Relaxed structures: InN

In InN, every In atom was replaced by Al, Sc or Ga. Each began in the structure of InN, and the atoms and the lattice relaxed within its symmetry.

ScN (Fm-3m), held on the lattice of InN, relaxed in PBE (VASP):
{"group": "Fm-3m", "cell": {"a": 4.708}, "sites": [["N", "4b", 0, 0, 0.5], ["Sc", "4a", 0, 0, 0]]}
